Relaxed structures: InSbSSe2

One point defect at a time was put into a sheet of InSbSSe2: In vacancy; Se-on-In antisite; Se vacancy (next to 3 Sb). The perfect cell has 35 atoms. Its lattice was held, and the atoms relaxed.

A sheet of InSbSSe2, relaxed in r2SCAN:
35
Lattice="-9.9206 3.4366 0 1.9841 -10.3098 0 0 0 19.514" pbc="T T F"
Se 0 -9.164 6.574
Se -5.952 -5.728 6.574
Se -1.984 -5.728 6.574
Se -7.936 -2.291 6.574
Se -3.968 -2.291 6.574
Se 0 -2.291 6.574
Se -5.952 1.146 6.574
In -1.984 -8.019 7.896
In -7.936 -4.582 7.896
In -3.968 -4.582 7.896
In 0 -4.582 7.896
In -5.952 -1.146 7.896
In -1.984 -1.146 7.896
In -7.936 2.291 7.896
S -3.968 -6.873 9.615
S 0 -6.873 9.615
S -5.952 -3.437 9.615
S -1.984 -3.437 9.615
S -7.936 0 9.615
S -3.968 0 9.615
S 0 0 9.615
Sb 0 -9.164 11.391
Sb -5.952 -5.728 11.391
Sb -1.984 -5.728 11.391
Sb -7.936 -2.291 11.391
Sb -3.968 -2.291 11.391
Sb 0 -2.291 11.391
Sb -5.952 1.146 11.391
Se -1.984 -8.019 12.948
Se -7.936 -4.582 12.948
Se -3.968 -4.582 12.948
Se 0 -4.582 12.948
Se -5.952 -1.146 12.948
Se -1.984 -1.146 12.948
Se -7.936 2.291 12.948

A sheet of InSbSSe2, relaxed in PBEsol:
35
Lattice="-9.8398 3.4086 0 1.968 -10.2258 0 0 0 19.514" pbc="T T F"
Se 0 -9.09 6.588
Se -5.904 -5.681 6.588
Se -1.968 -5.681 6.588
Se -7.872 -2.272 6.588
Se -3.936 -2.272 6.588
Se 0 -2.272 6.588
Se -5.904 1.136 6.588
In -1.968 -7.953 7.925
In -7.872 -4.545 7.925
In -3.936 -4.545 7.925
In 0 -4.545 7.925
In -5.904 -1.136 7.925
In -1.968 -1.136 7.925
In -7.872 2.272 7.925
S -3.936 -6.817 9.625
S 0 -6.817 9.625
S -5.904 -3.409 9.625
S -1.968 -3.409 9.625
S -7.872 0 9.625
S -3.936 0 9.625
S 0 0 9.625
Sb 0 -9.09 11.359
Sb -5.904 -5.681 11.359
Sb -1.968 -5.681 11.359
Sb -7.872 -2.272 11.359
Sb -3.936 -2.272 11.359
Sb 0 -2.272 11.359
Sb -5.904 1.136 11.359
Se -1.968 -7.953 12.926
Se -7.872 -4.545 12.926
Se -3.936 -4.545 12.926
Se 0 -4.545 12.926
Se -5.904 -1.136 12.926
Se -1.968 -1.136 12.926
Se -7.872 2.272 12.926

A neutral In vacancy in a sheet of InSbSSe2, 35-atom cell, relaxed in r2SCAN (doubtful: the cells may differ in a second way, such as a distortion that only some of them made, so their differences needn't come from the stated change):
34
Lattice="-9.9206 3.4366 0 1.9841 -10.3098 0 0 0 19.514" pbc="T T F"
Se -1.799 -0.139 6.249
Se -1.97 -7.079 6.317
Se -6.095 -6.943 6.319
Se 0.03 -3.714 6.314
Se -3.91 -3.602 6.393
Se -5.97 -0.193 6.431
Se -7.899 -4.102 6.775
In -4.057 -5.983 7.431
In -1.883 -2.339 7.442
In -3.781 0.87 7.406
In -7.994 1.127 7.419
In 0.127 -6.046 7.472
In -6.043 -2.567 7.475
S 1.861 -9.695 9.854
S -3.967 -5.953 9.916
S -1.861 -2.561 9.931
S -8.155 0.932 9.909
S -3.899 0.861 9.893
S -0.036 -6.124 9.956
S -5.911 -2.463 9.968
Sb 0.06 -8.411 11.396
Sb -0.032 -1.352 11.36
Sb -6.008 -4.87 11.462
Sb -2.011 -4.938 11.525
Sb -5.935 1.99 11.525
Sb -4.007 -1.475 11.577
Sb -7.953 -1.444 11.617
Se -6.044 -7.198 12.992
Se -0.01 -3.496 13.026
Se -1.977 -7.242 13.068
Se -4.089 -3.816 13.095
Se -7.982 -3.698 13.106
Se -5.942 -0.295 13.149
Se -1.832 -0.336 13.072

A neutral In vacancy in a sheet of InSbSSe2, 35-atom cell, relaxed in PBEsol (doubtful: the cells may differ in a second way, such as a distortion that only some of them made, so their differences needn't come from the stated change):
34
Lattice="-9.8398 3.4086 0 1.968 -10.2258 0 0 0 19.514" pbc="T T F"
Se -7.857 -3.716 6.244
Se -2.007 -6.919 6.291
Se 0.023 -3.549 6.333
Se -3.869 -3.446 6.38
Se -5.931 -0.033 6.391
Se -1.714 0.047 6.403
Se -6.345 -6.588 6.833
In 0.122 -5.913 7.429
In -6.038 -2.435 7.404
In -4.033 -5.804 7.467
In -1.872 -2.202 7.501
In -3.787 0.987 7.458
In -7.922 1.238 7.475
S -7.96 -6.313 9.859
S 0.012 -6.183 9.888
S -3.83 -5.991 9.939
S -1.823 -2.652 9.945
S -5.94 -2.541 9.881
S -3.901 0.775 9.923
S -8.045 0.825 9.951
Sb 0.092 -8.437 11.417
Sb -5.949 -4.963 11.409
Sb -0.019 -1.436 11.433
Sb -1.947 -4.981 11.538
Sb -3.95 -1.569 11.517
Sb -7.886 -1.524 11.527
Sb -5.873 1.878 11.513
Se -5.981 -7.18 13.033
Se -1.906 -7.272 13.073
Se -4.004 -3.885 13.059
Se -7.868 -3.768 13.069
Se 0.029 -3.587 13.071
Se -5.889 -0.405 13.094
Se -1.913 -0.427 13.088

A neutral Se-on-In antisite in a sheet of InSbSSe2, 35-atom cell, spin-polarized, relaxed in r2SCAN:
35
Lattice="-9.9206 3.4366 0 1.9841 -10.3098 0 0 0 19.514" pbc="T T F"
Se -0.09 -9.181 6.461
Se -5.893 -5.797 6.461
Se -7.906 -2.205 6.461
Se -2.016 -5.707 6.578
Se -3.934 -2.274 6.578
Se -0.002 -2.329 6.578
Se -5.952 1.146 6.558
Se -7.936 -4.582 7.208
In -2.041 -7.973 7.979
In -3.981 -4.555 7.961
In -0.017 -4.607 7.961
In -5.885 -1.119 7.979
In -1.954 -1.148 7.961
In -7.948 2.219 7.979
S -4.029 -6.853 9.563
S -0.2 -6.741 9.648
S -5.738 -3.33 9.648
S -0.015 -0.239 9.648
S -7.924 -0.063 9.563
S -3.92 0.042 9.563
S -1.984 -3.437 9.707
Sb -1.893 -5.756 11.367
Sb -4.038 -2.356 11.367
Sb -0.021 -2.198 11.367
Sb -5.952 1.146 11.428
Sb 0.02 -9.217 11.483
Sb -5.917 -5.684 11.483
Sb -7.992 -2.282 11.483
Se -1.971 -8.12 12.962
Se -0.003 -4.759 13.019
Se -7.936 -4.582 13.003
Se -4.12 -4.491 13.019
Se -6.047 -1.106 12.962
Se -1.83 -1.06 13.019
Se -7.855 2.353 12.962

A neutral Se vacancy (next to 3 Sb) in a sheet of InSbSSe2, 35-atom cell, relaxed in r2SCAN:
34
Lattice="-9.9206 3.4366 0 1.9841 -10.3098 0 0 0 19.514" pbc="T T F"
Se -5.952 1.146 6.301
Se 0.061 -9.251 6.462
Se -5.908 -5.632 6.462
Se -8.042 -2.3 6.462
Se -1.881 -5.803 6.654
Se -4.085 -2.343 6.654
Se 0.013 -2.164 6.654
In -1.984 -8.197 7.724
In -6.107 -1.057 7.724
In -7.782 2.381 7.724
In -7.936 -4.582 7.77
In -3.881 -4.685 7.953
In 0.045 -4.455 7.953
In -2.117 -1.17 7.953
S -4.234 -6.856 9.535
S -1.984 -3.437 9.517
S -7.818 -0.238 9.535
S -3.821 0.221 9.535
S 1.892 -10.099 9.694
S 0.229 -6.899 9.694
S -6.089 -3.622 9.694
Sb 0.245 -8.984 11.3
Sb -6.231 -5.605 11.3
Sb -7.903 -2.593 11.3
Sb -2.122 -5.7 11.556
Sb 0.045 -2.424 11.556
Sb -3.875 -2.185 11.556
Sb -5.952 1.146 11.607
Se -0.115 -4.684 12.964
Se -3.999 -4.432 12.964
Se -1.839 -1.194 12.964
Se -2.156 -7.864 13.075
Se -5.732 -1.074 13.075
Se -7.985 2.065 13.075

A neutral Se vacancy (next to 3 Sb) in a sheet of InSbSSe2, 35-atom cell, relaxed in PBEsol:
34
Lattice="-9.8398 3.4086 0 1.968 -10.2258 0 0 0 19.514" pbc="T T F"
Se -5.904 1.136 6.548
Se -0.009 -9.099 6.581
Se -5.891 -5.684 6.581
Se -1.931 -5.712 6.606
Se -7.876 -2.26 6.581
Se -3.981 -2.289 6.606
Se 0.008 -2.225 6.606
In -1.988 -7.991 7.935
In -3.903 -4.578 7.925
In -7.872 -4.545 7.891
In 0.012 -4.5 7.925
In -5.926 -1.1 7.935
In -2.013 -1.148 7.925
In -7.829 2.273 7.935
S -4.027 -6.791 9.638
S 0.071 -6.846 9.643
S -7.883 -6.741 9.643
S -5.964 -3.456 9.643
S -1.968 -3.409 9.585
S -7.849 -0.092 9.638
S -3.868 0.066 9.638
Sb 0.154 -8.994 11.343
Sb -6.063 -5.595 11.343
Sb -7.866 -2.453 11.343
Sb -1.999 -5.674 11.385
Sb 0.009 -2.303 11.385
Sb -3.914 -2.249 11.385
Sb -5.904 1.136 11.387
Se -1.976 -7.928 12.9
Se -0.014 -4.574 12.89
Se -3.954 -4.518 12.89
Se -5.878 -1.142 12.9
Se -1.936 -1.134 12.89
Se -7.89 2.253 12.9
